Relaxed structures: Sr2AlTaO6

Biaxial strain was applied to Sr2AlTaO6 in the (001) plane. Positive strain is tensile. Indices refer to the conventional cell of the ordered crystal (P4/mmm). The atoms and the rest of the lattice relaxed, so that the only stress is the imposed one.

Sr2AlTaO6 (P4/mmm), -2% biaxial strain in the (001) plane, relaxed in PBEsol (VASP):
{"group": "P4/mmm", "cell": {"a": 3.846, "c": 7.912}, "sites": [["Al", "1d", 0.5, 0.5, 0.5], ["O", "2e", 0, 0.5, 0.5], ["O", "2f", 0, 0.5, 0], ["O", "2h", 0.5, 0.5, 0.2499], ["Sr", "2g", 0, 0, 0.2843], ["Ta", "1c", 0.5, 0.5, 0]]}

Sr2AlTaO6 (P4/mmm), -1% biaxial strain in the (001) plane, relaxed in PBEsol (VASP):
{"group": "P4/mmm", "cell": {"a": 3.885, "c": 7.852}, "sites": [["Al", "1d", 0.5, 0.5, 0.5], ["O", "2e", 0, 0.5, 0.5], ["O", "2f", 0, 0.5, 0], ["O", "2h", 0.5, 0.5, 0.2507], ["Sr", "2g", 0, 0, 0.2841], ["Ta", "1c", 0.5, 0.5, 0]]}

Sr2AlTaO6 (P4/mmm), +1% biaxial strain in the (001) plane, relaxed in PBEsol (VASP):
{"group": "P4/mmm", "cell": {"a": 3.963, "c": 7.747}, "sites": [["Al", "1d", 0.5, 0.5, 0.5], ["O", "2e", 0, 0.5, 0.5], ["O", "2f", 0, 0.5, 0], ["O", "2h", 0.5, 0.5, 0.252], ["Sr", "2g", 0, 0, 0.2837], ["Ta", "1c", 0.5, 0.5, 0]]}

Sr2AlTaO6 (P4/mmm), +2% biaxial strain in the (001) plane, relaxed in PBEsol (VASP):
{"group": "P4/mmm", "cell": {"a": 4.003, "c": 7.7}, "sites": [["Al", "1d", 0.5, 0.5, 0.5], ["O", "2e", 0, 0.5, 0.5], ["O", "2f", 0, 0.5, 0], ["O", "2h", 0.5, 0.5, 0.2526], ["Sr", "2g", 0, 0, 0.2835], ["Ta", "1c", 0.5, 0.5, 0]]}

Sr2AlTaO6 (P4/mmm), +2% biaxial strain in the (001) plane, other dimensions held, relaxed in PBEsol (VASP):
{"group": "P4/mmm", "cell": {"a": 4.003, "c": 7.798}, "sites": [["Al", "1d", 0.5, 0.5, 0.5], ["O", "2e", 0, 0.5, 0.5], ["O", "2f", 0, 0.5, 0], ["O", "2h", 0.5, 0.5, 0.2512], ["Sr", "2g", 0, 0, 0.2842], ["Ta", "1c", 0.5, 0.5, 0]]}
